Relaxed structures: Ba2SiO4

In Ba2SiO4, one Ba atom in 8 (7-fold site) was replaced by Ca, Rb or Y. All runs used one cell of 28 atoms, in which the atoms and the lattice relaxed.

Ca substituting for Ba (7-fold site) in Ba2SiO4 (Pnma), 1 in 8, relaxed in r2SCAN:
28
Lattice="0 -5.7476 0 -7.4462 0 -0.0108 -0.0147 0 -10.1629" pbc="T T T"
O -5.172 -1.437 -9.477
Si -1.648 -4.311 -9.389
O -0.018 -4.311 -9.43
Ba -4.834 -4.311 -9.308
O -2.208 -5.644 -8.637
O -2.208 -2.977 -8.637
Ba -0.044 -1.437 -8.165
Ba -3.823 -1.437 -7.082
O -6.145 -5.641 -6.473
O -6.145 -2.981 -6.473
O -3.852 -4.311 -6.224
Ba -1.321 -4.311 -5.913
Si -5.428 -4.311 -5.84
O -1.473 -1.437 -5.702
O -3.834 -1.437 -4.425
O -5.725 -4.311 -4.219
Ba -6.312 -1.437 -4.206
Si -2.231 -1.437 -4.238
O -1.77 -2.796 -3.437
O -1.77 -0.077 -3.437
Ca -3.697 -4.311 -2.889
Ba -7.357 -4.311 -2.024
O -4.955 -2.787 -1.562
O -4.955 -0.086 -1.562
O -7.219 -1.437 -1.115
Si -5.606 -1.437 -0.898
Ba -2.424 -1.437 -0.925
O -2.278 -4.311 -0.745

Ca substituting for Ba (7-fold site) in Ba2SiO4 (Pnma), 1 in 8, relaxed in PBEsol:
28
Lattice="0 -5.7027 0 -7.3874 0 -0.0103 -0.014 0 -10.097" pbc="T T T"
O -7.38 -4.277 -9.381
O -5.13 -1.426 -9.39
Ba -4.783 -4.277 -9.257
Si -1.629 -4.277 -9.333
O -2.199 -5.617 -8.584
O -2.199 -2.937 -8.584
Ba -0.048 -1.426 -8.111
Ba -3.796 -1.426 -7.035
O -6.11 -5.613 -6.428
O -6.11 -2.941 -6.428
O -3.803 -4.277 -6.197
Ba -1.303 -4.277 -5.863
Si -5.384 -4.277 -5.799
O -1.457 -1.426 -5.69
O -3.823 -1.426 -4.393
O -5.683 -4.277 -4.171
Ba -6.274 -1.426 -4.184
Si -2.211 -1.426 -4.215
O -1.741 -2.791 -3.417
O -1.741 -0.06 -3.417
Ca -3.663 -4.277 -2.867
Ba -7.293 -4.277 -2.007
O -4.909 -2.782 -1.544
O -4.909 -0.07 -1.544
O -7.187 -1.426 -1.111
Si -5.568 -1.426 -0.884
Ba -2.41 -1.426 -0.916
O -2.263 -4.277 -0.761

Rb substituting for Ba (7-fold site) in Ba2SiO4 (Pnma), 1 in 8, spin-polarized, relaxed in r2SCAN:
28
Lattice="-0.0214 -5.8872 0.0674 -7.5349 -0.0279 0.0419 0.058 0.1193 -10.3197" pbc="T T T"
O -5.199 -1.18 -9.541
Ba -4.96 -4.268 -9.445
Si -1.686 -4.312 -9.384
O -0.061 -4.183 -9.391
O -2.364 -2.937 -8.792
O -2.157 -5.599 -8.486
Ba -0.033 -1.445 -8.253
Ba -3.774 -1.314 -7.173
O -5.808 -3.104 -6.879
O -6.176 -5.765 -6.481
O -3.882 -4.564 -5.907
Si -5.51 -4.387 -5.911
Ba -1.234 -4.401 -5.863
O -1.388 -1.63 -5.861
O -6.185 -4.103 -4.451
Si -1.942 -1.428 -4.329
O -3.571 -1.294 -4.337
Ba -6.187 -1.4 -4.142
O -1.229 -0.097 -3.72
O -1.521 -2.723 -3.444
Rb -3.744 -4.434 -3.021
Ba -0.017 -4.325 -1.942
O -5.466 -0.159 -1.603
O -5.316 -2.808 -1.382
Ba -2.628 -1.485 -0.892
O -0.022 -1.514 -0.698
Si -5.93 -1.449 -0.721
O -2.349 -4.631 -0.576

Rb substituting for Ba (7-fold site) in Ba2SiO4 (Pnma), 1 in 8, spin-polarized, relaxed in PBEsol:
28
Lattice="-0.0075 -5.8517 0.0856 -7.465 -0.0104 0.0378 0.0519 0.1513 -10.2486" pbc="T T T"
O -5.146 -1.09 -9.451
Ba -4.905 -4.196 -9.357
Si -1.663 -4.251 -9.317
O -0.034 -4.093 -9.337
O -2.364 -2.864 -8.759
O -2.104 -5.532 -8.385
Ba -0.036 -1.423 -8.182
Ba -3.745 -1.262 -7.103
O -5.779 -3.022 -6.824
O -6.127 -5.7 -6.418
O -3.812 -4.504 -5.878
Si -5.439 -4.311 -5.863
Ba -1.211 -4.355 -5.798
O -1.377 -1.617 -5.835
O -6.115 -4.03 -4.388
Si -1.933 -1.413 -4.292
O -3.565 -1.286 -4.295
Ba -6.141 -1.362 -4.139
O -1.21 -0.068 -3.697
O -1.473 -2.703 -3.402
Rb -3.698 -4.399 -3.002
Ba 0 -4.283 -1.922
O -5.432 -0.141 -1.614
O -5.236 -2.798 -1.335
Ba -2.606 -1.476 -0.879
O -0.041 -1.532 -0.672
Si -5.873 -1.427 -0.705
O -2.324 -4.646 -0.58

Y substituting for Ba (7-fold site) in Ba2SiO4 (Pnma), 1 in 8, relaxed in r2SCAN:
28
Lattice="0 -5.6998 0 -7.558 0 -0.0242 -0.0337 0 -10.1851" pbc="T T T"
O -5.159 -1.425 -9.728
O -7.56 -4.275 -9.498
Ba -4.93 -4.275 -9.502
Si -1.627 -4.275 -9.301
O -2.094 -5.604 -8.483
O -2.094 -2.946 -8.483
Ba -7.45 -1.425 -8.292
Ba -3.789 -1.425 -7.115
O -6.037 -5.595 -6.617
O -6.037 -2.955 -6.617
Ba -1.307 -4.275 -5.906
Si -5.488 -4.275 -5.839
O -3.875 -4.275 -5.554
O -1.488 -1.425 -5.527
O -3.99 -1.425 -4.504
O -6.117 -4.275 -4.296
Ba -6.467 -1.425 -4.299
Si -2.417 -1.425 -4.168
O -2.092 -2.795 -3.307
O -2.092 -0.055 -3.307
Y -3.935 -4.275 -3.184
Ba -0.097 -4.275 -2.023
O -5.014 -2.784 -1.804
O -5.014 -0.066 -1.804
O -7.252 -1.425 -1.289
Si -5.636 -1.425 -1.112
Ba -2.414 -1.425 -0.827
O -2.368 -4.275 -0.569

Y substituting for Ba (7-fold site) in Ba2SiO4 (Pnma), 1 in 8, relaxed in PBEsol:
28
Lattice="0 -5.6595 0 -7.4923 0 -0.0278 -0.0384 0 -10.1132" pbc="T T T"
O -5.113 -1.415 -9.638
Ba -4.88 -4.245 -9.456
O -7.474 -4.245 -9.438
Si -1.615 -4.245 -9.24
O -2.089 -5.577 -8.417
O -2.089 -2.912 -8.417
Ba -7.395 -1.415 -8.24
Ba -3.768 -1.415 -7.064
O -6.008 -5.572 -6.571
O -6.008 -2.917 -6.571
Ba -1.289 -4.245 -5.871
Si -5.443 -4.245 -5.802
O -3.821 -4.245 -5.52
O -1.466 -1.415 -5.518
O -3.974 -1.415 -4.471
Ba -6.422 -1.415 -4.271
O -6.069 -4.245 -4.248
Si -2.39 -1.415 -4.147
O -2.057 -2.789 -3.284
O -2.057 -0.041 -3.284
Y -3.898 -4.245 -3.164
Ba -0.096 -4.245 -2.003
O -4.967 -2.779 -1.788
O -4.967 -0.05 -1.788
O -7.217 -1.415 -1.283
Si -5.595 -1.415 -1.098
Ba -2.396 -1.415 -0.825
O -2.359 -4.245 -0.586
